Relaxed structures: As2S3

In As2S3, one S atom in 24 (site 5 of 6) was replaced by Br or Sb. All runs used one cell of 40 atoms, in which the atoms and the lattice relaxed.

As2S3 (P-1), relaxed in r2SCAN+D3(BJ):
{"group": "P-1", "cell": {"a": 5.769, "b": 8.783, "c": 10.26, "alpha": 78.03, "beta": 76.75, "gamma": 89.86}, "sites": [["As", "2i", 0.0569, 0.1364, 0.3321], ["As", "2i", 0.1774, 0.8256, 0.1631], ["As", "2i", 0.388, 0.6784, 0.833], ["As", "2i", 0.3979, 0.3626, 0.673], ["S", "2i", 0.0615, 0.2764, 0.6267], ["S", "2i", 0.0873, 0.0792, 0.1224], ["S", "2i", 0.2344, 0.3793, 0.2531], ["S", "2i", 0.2586, 0.4254, 0.881], ["S", "2i", 0.3168, 0.7764, 0.6228], ["S", "2i", 0.492, 0.8806, 0.2442]]}

Br substituting for S (site 5 of 6) in As2S3 (P-1), 1 in 24, spin-polarized, relaxed in r2SCAN+D3(BJ):
40
Lattice="-5.7902 8.8117 -0.113 -3.0369 2.167 9.7888 5.7634 8.7739 0.1702" pbc="T T T"
S -4.683 9.821 1.129
S 1.084 9.894 1.186
S -0.943 14.097 1.205
S -0.8 5.308 1.25
As -4.125 7.665 1.526
As 1.636 7.728 1.55
As -1.552 3.223 1.677
As -1.602 11.991 1.703
S 3.684 8.318 2.298
S -2.117 8.29 2.353
S -3.575 12.686 2.541
S 2.239 12.718 2.675
As -1.237 6.374 3.216
As -4.445 10.699 3.224
As -1.383 15.201 3.152
As 1.348 10.716 3.3
S -5.102 7.231 3.544
S 0.78 7.311 3.628
S -0.71 2.74 3.741
S -0.696 11.576 3.751
Br -2.379 17.267 5.899
S -2.416 8.222 6.055
S -3.858 12.485 6.214
S 2.008 12.529 6.28
As -1.691 4.563 6.602
As -4.51 8.928 6.555
As 1.228 9.226 6.572
As -1.862 13.466 6.637
S -5.208 6.837 7.199
S 0.5 7.167 7.176
S -6.765 11.417 7.396
S -0.963 11.554 7.525
As -1.473 7.777 8.081
As -4.764 11.997 8.257
As 1.066 12.152 8.327
S -2.512 14.554 8.513
S -2.023 5.639 8.583
S -4.21 9.827 8.628
S 1.566 9.967 8.681
As -0.809 15.893 9.092

Br substituting for S (site 5 of 6) in As2S3 (P-1), 1 in 24, spin-polarized, relaxed in rVV10:
40
Lattice="-5.8938 8.8205 -0.2118 -3.0088 2.1128 9.7235 5.8741 8.7858 0.1688" pbc="T T T"
S -4.699 9.84 0.984
S 1.14 9.919 1.083
S -0.916 14.137 1.085
S -0.746 5.29 1.18
As -4.137 7.639 1.405
As 1.734 7.72 1.478
As -1.553 3.178 1.621
As -1.609 11.996 1.593
S -2.115 8.314 2.29
S 3.784 8.382 2.286
S -3.607 12.737 2.456
S 2.33 12.759 2.641
As -4.494 10.704 3.149
As -1.371 15.242 3.087
As -1.213 6.372 3.196
As 1.384 10.722 3.266
S -5.142 7.238 3.476
S 0.851 7.319 3.606
S -0.714 2.715 3.749
S -0.707 11.592 3.698
Br -2.308 17.214 5.789
S -2.357 8.206 5.942
S -3.918 12.456 6.072
S 2.087 12.476 6.164
As -4.512 8.908 6.402
As -1.676 4.502 6.504
As 1.328 9.178 6.51
As -1.868 13.447 6.471
S -5.278 6.76 6.992
S 0.565 7.084 7.139
S -6.843 11.336 7.249
S -0.935 11.508 7.397
As -1.446 7.755 8.036
As -4.834 11.974 8.166
As 1.103 12.161 8.257
S -2.511 14.56 8.402
S -2.053 5.585 8.535
S -4.257 9.761 8.555
S 1.608 9.935 8.671
As -0.663 15.758 9.027

Sb substituting for S (site 5 of 6) in As2S3 (P-1), 1 in 24, spin-polarized, relaxed in r2SCAN+D3(BJ):
40
Lattice="-5.8212 8.8224 0.1336 -3.4106 2.1924 9.8664 5.7735 8.7583 -0.0341" pbc="T T T"
S 0.774 9.772 1.227
S -1.246 14.081 1.215
S -1.154 5.336 1.266
S -4.99 9.74 1.358
As 1.378 7.625 1.591
As -1.805 3.212 1.685
As -4.364 7.599 1.738
As -1.863 11.964 1.727
S 3.454 8.247 2.222
S -2.356 8.255 2.534
S 2.001 12.668 2.506
S -3.82 12.653 2.618
As -1.577 15.112 3.227
As -1.463 6.304 3.303
As 1.133 10.709 3.272
As -4.666 10.692 3.403
S -0.889 2.744 3.723
S 0.59 7.2 3.694
S -5.293 7.143 3.775
S -0.897 11.584 3.758
Sb -2.384 17.132 5.983
S -2.548 8.147 6.229
S 1.77 12.628 6.174
S -4.053 12.639 6.263
As -1.919 4.622 6.65
As 1.014 9.166 6.554
As -4.593 8.951 6.75
As -2.021 13.532 6.735
S 0.389 7.14 7.331
S -1.152 11.567 7.47
S -6.93 11.463 7.574
S -5.326 7.038 7.7
As -1.591 7.722 8.249
As 0.871 12.204 8.241
As -4.906 12.144 8.317
As -1.552 16.562 8.45
S 1.51 10.078 8.592
S -2.146 5.579 8.707
S -4.213 10.038 8.724
S -2.33 14.474 8.784

Sb substituting for S (site 5 of 6) in As2S3 (P-1), 1 in 24, spin-polarized, relaxed in rVV10:
40
Lattice="-5.9507 8.8081 0.1464 -3.5976 2.13 9.8656 5.898 8.7432 -0.1525" pbc="T T T"
S 0.709 9.792 1.137
S -1.38 14.026 1.072
S -1.236 5.283 1.204
S -5.179 9.73 1.332
As 1.341 7.601 1.485
As -1.963 3.148 1.682
As -4.527 7.545 1.699
As -2.033 11.889 1.656
S 3.459 8.262 2.102
S -2.481 8.249 2.489
S 1.987 12.695 2.455
S -3.981 12.659 2.622
As 1.065 10.712 3.249
As -1.677 15.075 3.152
As -1.535 6.274 3.291
As -4.846 10.664 3.442
S 0.573 7.181 3.651
S -1.012 11.587 3.731
S -0.994 2.717 3.765
S -5.452 7.097 3.798
Sb -2.427 17.155 5.849
S -2.617 8.05 6.145
S 1.726 12.57 6.052
S -4.235 12.576 6.2
As 1.003 9.096 6.407
As -2.025 4.555 6.614
As -2.144 13.478 6.641
As -4.714 8.85 6.658
S 0.364 7.029 7.207
S -1.233 11.48 7.4
S -5.496 6.918 7.649
S -7.141 11.346 7.597
As -1.602 7.691 8.209
As 0.825 12.155 8.179
As -5.065 12.075 8.315
As -1.577 16.538 8.364
S 1.485 9.985 8.519
S -2.208 5.525 8.729
S -4.333 9.931 8.698
S -2.427 14.436 8.742
